Relaxed structures: SrCuO2

Shear strain was applied to SrCuO2 between [110] and [001]. The strain is the decrease of the right angle between them, in hundredths of a radian. Only the atoms relaxed in the strained cells.

SrCuO2 (P4/mmm), relaxed in AM05 (VASP):
{"group": "P4/mmm", "cell": {"a": 3.897, "c": 3.449}, "sites": [["Cu", "1d", 0.5, 0.5, 0.5], ["O", "2e", 0, 0.5, 0.5], ["Sr", "1a", 0, 0, 0]]}

SrCuO2 (P4/mmm), relaxed in vdW-DF-cx (SIESTA):
{"group": "P4/mmm", "cell": {"a": 3.93, "c": 3.423}, "sites": [["Cu", "1d", 0.5, 0.5, 0.5], ["O", "2e", 0, 0.5, 0.5], ["Sr", "1a", 0, 0, 0]]}

SrCuO2 (P4/mmm), +2.25% shear strain between [110] and [001], relaxed in r2SCAN (our DFT code):
{"group": "C2/m", "cell": {"a": 5.524, "b": 5.523, "c": 3.45, "beta": 91.29}, "sites": [["Cu", "2d", 0, 0.5, 0.5], ["O", "4f", 0.25, 0.25, 0.5], ["Sr", "2a", 0, 0, 0]]}

SrCuO2 (P4/mmm), +2.25% shear strain between [110] and [001], relaxed in PBEsol (our DFT code):
{"group": "C2/m", "cell": {"a": 5.493, "b": 5.493, "c": 3.428, "beta": 91.29}, "sites": [["Cu", "2d", 0, 0.5, 0.5], ["O", "4f", 0.25, 0.25, 0.5], ["Sr", "2a", 0, 0, 0]]}

SrCuO2 (P4/mmm), +2.25% shear strain between [110] and [001], relaxed in AM05 (VASP):
{"group": "C2/m", "cell": {"a": 5.512, "b": 5.511, "c": 3.449, "beta": 91.29}, "sites": [["Cu", "2d", 0, 0.5, 0.5], ["O", "4f", 0.25, 0.25, 0.5], ["Sr", "2a", 0, 0, 0]]}

SrCuO2 (P4/mmm), +2.25% shear strain between [110] and [001], relaxed in HSE06 (our DFT code):
{"group": "C2/m", "cell": {"a": 5.539, "b": 5.539, "c": 3.44, "beta": 91.29}, "sites": [["Cu", "2d", 0, 0.5, 0.5], ["O", "4f", 0.25, 0.25, 0.5], ["Sr", "2a", 0, 0, 0]]}

SrCuO2 (P4/mmm), +2.25% shear strain between [110] and [001], relaxed in vdW-DF-cx (SIESTA):
{"group": "C2/m", "cell": {"a": 5.558, "b": 5.558, "c": 3.423, "beta": 91.29}, "sites": [["Cu", "2d", 0, 0.5, 0.5], ["O", "4f", 0.25, 0.25, 0.5], ["Sr", "2a", 0, 0, 0]]}

SrCuO2 (P4/mmm), +4.5% shear strain between [110] and [001], relaxed in r2SCAN (our DFT code):
{"group": "C2/m", "cell": {"a": 5.525, "b": 5.523, "c": 3.451, "beta": 92.58}, "sites": [["Cu", "2d", 0, 0.5, 0.5], ["O", "4f", 0.25, 0.25, 0.5], ["Sr", "2a", 0, 0, 0]]}

SrCuO2 (P4/mmm), +4.5% shear strain between [110] and [001], relaxed in PBEsol (our DFT code):
{"group": "C2/m", "cell": {"a": 5.494, "b": 5.493, "c": 3.428, "beta": 92.58}, "sites": [["Cu", "2d", 0, 0.5, 0.5], ["O", "4f", 0.25, 0.25, 0.5], ["Sr", "2a", 0, 0, 0]]}

SrCuO2 (P4/mmm), +4.5% shear strain between [110] and [001], relaxed in AM05 (VASP):
{"group": "C2/m", "cell": {"a": 5.513, "b": 5.511, "c": 3.45, "beta": 92.58}, "sites": [["Cu", "2d", 0, 0.5, 0.5], ["O", "4f", 0.25, 0.25, 0.5], ["Sr", "2a", 0, 0, 0]]}

SrCuO2 (P4/mmm), +4.5% shear strain between [110] and [001], relaxed in HSE06 (our DFT code):
{"group": "C2/m", "cell": {"a": 5.54, "b": 5.539, "c": 3.441, "beta": 92.58}, "sites": [["Cu", "2d", 0, 0.5, 0.5], ["O", "4f", 0.25, 0.25, 0.5], ["Sr", "2a", 0, 0, 0]]}

SrCuO2 (P4/mmm), +4.5% shear strain between [110] and [001], relaxed in vdW-DF-cx (SIESTA):
{"group": "C2/m", "cell": {"a": 5.56, "b": 5.558, "c": 3.424, "beta": 92.58}, "sites": [["Cu", "2d", 0, 0.5, 0.5], ["O", "4f", 0.25, 0.25, 0.5], ["Sr", "2a", 0, 0, 0]]}

SrCuO2 (P4/mmm), +6.75% shear strain between [110] and [001], relaxed in r2SCAN (our DFT code):
{"group": "C2/m", "cell": {"a": 5.526, "b": 5.523, "c": 3.452, "beta": 93.87}, "sites": [["Cu", "2d", 0, 0.5, 0.5], ["O", "4f", 0.25, 0.25, 0.5], ["Sr", "2a", 0, 0, 0]]}

SrCuO2 (P4/mmm), +6.75% shear strain between [110] and [001], relaxed in PBEsol (our DFT code):
{"group": "C2/m", "cell": {"a": 5.496, "b": 5.493, "c": 3.43, "beta": 93.87}, "sites": [["Cu", "2d", 0, 0.5, 0.5], ["O", "4f", 0.25, 0.25, 0.5], ["Sr", "2a", 0, 0, 0]]}

SrCuO2 (P4/mmm), +6.75% shear strain between [110] and [001], relaxed in AM05 (VASP):
{"group": "C2/m", "cell": {"a": 5.515, "b": 5.511, "c": 3.451, "beta": 93.87}, "sites": [["Cu", "2d", 0, 0.5, 0.5], ["O", "4f", 0.25, 0.25, 0.5], ["Sr", "2a", 0, 0, 0]]}

SrCuO2 (P4/mmm), +6.75% shear strain between [110] and [001], relaxed in SOGGA (VASP):
{"group": "C2/m", "cell": {"a": 5.496, "b": 5.493, "c": 3.426, "beta": 93.87}, "sites": [["Cu", "2d", 0, 0.5, 0.5], ["O", "4f", 0.25, 0.25, 0.5], ["Sr", "2a", 0, 0, 0]]}

SrCuO2 (P4/mmm), +6.75% shear strain between [110] and [001], relaxed in HSE06 (our DFT code):
{"group": "C2/m", "cell": {"a": 5.542, "b": 5.539, "c": 3.442, "beta": 93.87}, "sites": [["Cu", "2d", 0, 0.5, 0.5], ["O", "4f", 0.25, 0.25, 0.5], ["Sr", "2a", 0, 0, 0]]}

SrCuO2 (P4/mmm), +6.75% shear strain between [110] and [001], relaxed in vdW-DF-cx (SIESTA):
{"group": "C2/m", "cell": {"a": 5.561, "b": 5.558, "c": 3.425, "beta": 93.87}, "sites": [["Cu", "2d", 0, 0.5, 0.5], ["O", "4f", 0.25, 0.25, 0.5], ["Sr", "2a", 0, 0, 0]]}
